Computed properties of Fe2CoPt5Ni2 (P4mm)

The starting structure is that of FePt (P4/mmm), with 2/5 of the Fe replaced by Ni and 1/5 of the Fe replaced by Co in one ordered arrangement.

We optimised the atoms and lattice with plane-wave PBE in VASP, keeping the symmetry. For comparison we relaxed it with the machine-learned potential PET-OMat-S.

Computing times, on virtual CPUs of a shared server
Method | k-points | One run
PBE (VASP) | 11×11×2 | 4.1 min on 12 CPUs
PET-OMat-S | n/a | under 1 s on 1 CPU
One run is the wall time to compute the 10-atom cell from scratch, at fixed geometry with those k-points, plus any analysis of its bands, orbitals and charges, which differs between methods.

The density of states is a broadened average over interpolated bands, and can be 20% or more from the value at the Fermi level itself. The spins were started parallel, and another order may lie lower.

data_Fe2CoPt5Ni2
_symmetry_space_group_name_H-M 'P4mm'
_symmetry_Int_Tables_number 99
_cell_length_a 2.713
_cell_length_b 2.713
_cell_length_c 18.546
_cell_angle_alpha 90
_cell_angle_beta 90
_cell_angle_gamma 90
loop_
_atom_site_label
_atom_site_fract_x
_atom_site_fract_y
_atom_site_fract_z
Fe1 0 0 0.2007
Fe2 0 0 0.8001
Co1 0 0 0.5978
Ni1 0 0 0.0004
Ni2 0 0 0.4011
Pt1 0.5 0.5 0.1001
Pt2 0.5 0.5 0.3009
Pt3 0.5 0.5 0.5004
Pt4 0.5 0.5 0.6981
Pt5 0.5 0.5 0.9005

Property | PBE | PET-OMat-S
Formation energy (eV/atom) | −0.159 | −0.162
Spin moment per atom (μB) | 1.08 | n/a
Volume per atom (Å³) | 13.65 | 13.60
Bulk modulus (GPa) | n/a | 152
Density of states at E_F (states/eV per atom) | 1.08 | n/a

It has no band gap in PBE, and the states at the Fermi level are mainly Ni d and Pt d. The force field EAM disagrees on the bulk modulus, giving 216 GPa.

At 0 K, PET-OMat-S finds no imaginary vibration at the zone centre.